Relaxed structures: La2YSn

In La2YSn, every Sn atom was replaced by Ga, Ge or Cd. Each began in the structure of La2YSn, and the atoms and the lattice relaxed within its symmetry.

La2YSn (P4/mmm), relaxed in r2SCAN+SOC (our DFT code):
{"group": "P4/mmm", "cell": {"a": 4.86, "c": 5.198}, "sites": [["La", "2e", 0, 0.5, 0.5], ["Sn", "1c", 0.5, 0.5, 0], ["Y", "1a", 0, 0, 0]]}

La2YSn (P4/mmm), relaxed in SCAN+rVV10 (VASP):
{"group": "P4/mmm", "cell": {"a": 4.821, "c": 5.16}, "sites": [["La", "2e", 0, 0.5, 0.5], ["Sn", "1c", 0.5, 0.5, 0], ["Y", "1a", 0, 0, 0]]}

La2YSn (P4/mmm), relaxed in HSE12+SOC (our DFT code):
{"group": "P4/mmm", "cell": {"a": 4.893, "c": 5.182}, "sites": [["La", "2e", 0, 0.5, 0.5], ["Sn", "1c", 0.5, 0.5, 0], ["Y", "1a", 0, 0, 0]]}

La2YGa (P4/mmm), relaxed in PBEsol (our DFT code):
{"group": "P4/mmm", "cell": {"a": 4.668, "c": 4.995}, "sites": [["Ga", "1c", 0.5, 0.5, 0], ["La", "2e", 0, 0.5, 0.5], ["Y", "1a", 0, 0, 0]]}

La2YGa (P4/mmm), relaxed in r2SCAN+SOC (our DFT code):
{"group": "P4/mmm", "cell": {"a": 4.755, "c": 5.096}, "sites": [["Ga", "1c", 0.5, 0.5, 0], ["La", "2e", 0, 0.5, 0.5], ["Y", "1a", 0, 0, 0]]}

La2YGa (P4/mmm), relaxed in SCAN+rVV10 (VASP):
{"group": "P4/mmm", "cell": {"a": 4.719, "c": 5.058}, "sites": [["Ga", "1c", 0.5, 0.5, 0], ["La", "2e", 0, 0.5, 0.5], ["Y", "1a", 0, 0, 0]]}

La2YGa (P4/mmm), relaxed in HSE06 (our DFT code):
{"group": "P4/mmm", "cell": {"a": 4.824, "c": 5.055}, "sites": [["Ga", "1c", 0.5, 0.5, 0], ["La", "2e", 0, 0.5, 0.5], ["Y", "1a", 0, 0, 0]]}

La2YGa (P4/mmm), relaxed in HSE12+SOC (our DFT code):
{"group": "P4/mmm", "cell": {"a": 4.832, "c": 5.064}, "sites": [["Ga", "1c", 0.5, 0.5, 0], ["La", "2e", 0, 0.5, 0.5], ["Y", "1a", 0, 0, 0]]}

La2YGe (P4/mmm), relaxed in PBEsol (our DFT code):
{"group": "P4/mmm", "cell": {"a": 4.635, "c": 4.926}, "sites": [["Ge", "1c", 0.5, 0.5, 0], ["La", "2e", 0, 0.5, 0.5], ["Y", "1a", 0, 0, 0]]}

La2YGe (P4/mmm), relaxed in r2SCAN+SOC (our DFT code):
{"group": "P4/mmm", "cell": {"a": 4.701, "c": 5.051}, "sites": [["Ge", "1c", 0.5, 0.5, 0], ["La", "2e", 0, 0.5, 0.5], ["Y", "1a", 0, 0, 0]]}

La2YGe (P4/mmm), relaxed in SCAN+rVV10 (VASP):
{"group": "P4/mmm", "cell": {"a": 4.681, "c": 5.003}, "sites": [["Ge", "1c", 0.5, 0.5, 0], ["La", "2e", 0, 0.5, 0.5], ["Y", "1a", 0, 0, 0]]}

La2YGe (P4/mmm), relaxed in HSE06 (our DFT code):
{"group": "P4/mmm", "cell": {"a": 4.74, "c": 5.027}, "sites": [["Ge", "1c", 0.5, 0.5, 0], ["La", "2e", 0, 0.5, 0.5], ["Y", "1a", 0, 0, 0]]}

La2YGe (P4/mmm), relaxed in HSE12+SOC (our DFT code):
{"group": "P4/mmm", "cell": {"a": 4.741, "c": 5.042}, "sites": [["Ge", "1c", 0.5, 0.5, 0], ["La", "2e", 0, 0.5, 0.5], ["Y", "1a", 0, 0, 0]]}

La2YCd (P4/mmm), unstable to distortion according to a learned potential, relaxed in PBEsol (our DFT code) (doubtful: two programs disagree under PBEsol):
{"group": "P4/mmm", "cell": {"a": 4.845, "c": 5.017}, "sites": [["Cd", "1c", 0.5, 0.5, 0], ["La", "2e", 0, 0.5, 0.5], ["Y", "1a", 0, 0, 0]]}

La2YCd (P4/mmm), unstable to distortion according to a learned potential, relaxed in r2SCAN+SOC (our DFT code):
{"group": "P4/mmm", "cell": {"a": 4.945, "c": 5.13}, "sites": [["Cd", "1c", 0.5, 0.5, 0], ["La", "2e", 0, 0.5, 0.5], ["Y", "1a", 0, 0, 0]]}

La2YCd (P4/mmm), unstable to distortion according to a learned potential, relaxed in SCAN+rVV10 (VASP):
{"group": "P4/mmm", "cell": {"a": 4.891, "c": 5.122}, "sites": [["Cd", "1c", 0.5, 0.5, 0], ["La", "2e", 0, 0.5, 0.5], ["Y", "1a", 0, 0, 0]]}

La2YCd (P4/mmm), unstable to distortion according to a learned potential, relaxed in HSE06 (our DFT code):
{"group": "P4/mmm", "cell": {"a": 5.016, "c": 5.114}, "sites": [["Cd", "1c", 0.5, 0.5, 0], ["La", "2e", 0, 0.5, 0.5], ["Y", "1a", 0, 0, 0]]}

La2YCd (P4/mmm), unstable to distortion according to a learned potential, relaxed in HSE12+SOC (our DFT code):
{"group": "P4/mmm", "cell": {"a": 5.026, "c": 5.125}, "sites": [["Cd", "1c", 0.5, 0.5, 0], ["La", "2e", 0, 0.5, 0.5], ["Y", "1a", 0, 0, 0]]}

La2YGa (P4/mmm), held on the lattice of La2YSn, relaxed in r2SCAN (our DFT code):
{"group": "P4/mmm", "cell": {"a": 4.857, "c": 5.206}, "sites": [["Ga", "1c", 0.5, 0.5, 0], ["La", "2e", 0, 0.5, 0.5], ["Y", "1a", 0, 0, 0]]}

La2YGa (P4/mmm), held on the lattice of La2YSn, relaxed in PBEsol (our DFT code):
{"group": "P4/mmm", "cell": {"a": 4.785, "c": 5.068}, "sites": [["Ga", "1c", 0.5, 0.5, 0], ["La", "2e", 0, 0.5, 0.5], ["Y", "1a", 0, 0, 0]]}

La2YGa (P4/mmm), held on the lattice of La2YSn, relaxed in r2SCAN+SOC (our DFT code):
{"group": "P4/mmm", "cell": {"a": 4.86, "c": 5.198}, "sites": [["Ga", "1c", 0.5, 0.5, 0], ["La", "2e", 0, 0.5, 0.5], ["Y", "1a", 0, 0, 0]]}

La2YGa (P4/mmm), held on the lattice of La2YSn, relaxed in SCAN+rVV10 (VASP):
{"group": "P4/mmm", "cell": {"a": 4.821, "c": 5.16}, "sites": [["Ga", "1c", 0.5, 0.5, 0], ["La", "2e", 0, 0.5, 0.5], ["Y", "1a", 0, 0, 0]]}

La2YGa (P4/mmm), held on the lattice of La2YSn, relaxed in HSE06 (our DFT code):
{"group": "P4/mmm", "cell": {"a": 4.894, "c": 5.168}, "sites": [["Ga", "1c", 0.5, 0.5, 0], ["La", "2e", 0, 0.5, 0.5], ["Y", "1a", 0, 0, 0]]}

La2YGa (P4/mmm), held on the lattice of La2YSn, relaxed in HSE12+SOC (our DFT code):
{"group": "P4/mmm", "cell": {"a": 4.893, "c": 5.182}, "sites": [["Ga", "1c", 0.5, 0.5, 0], ["La", "2e", 0, 0.5, 0.5], ["Y", "1a", 0, 0, 0]]}
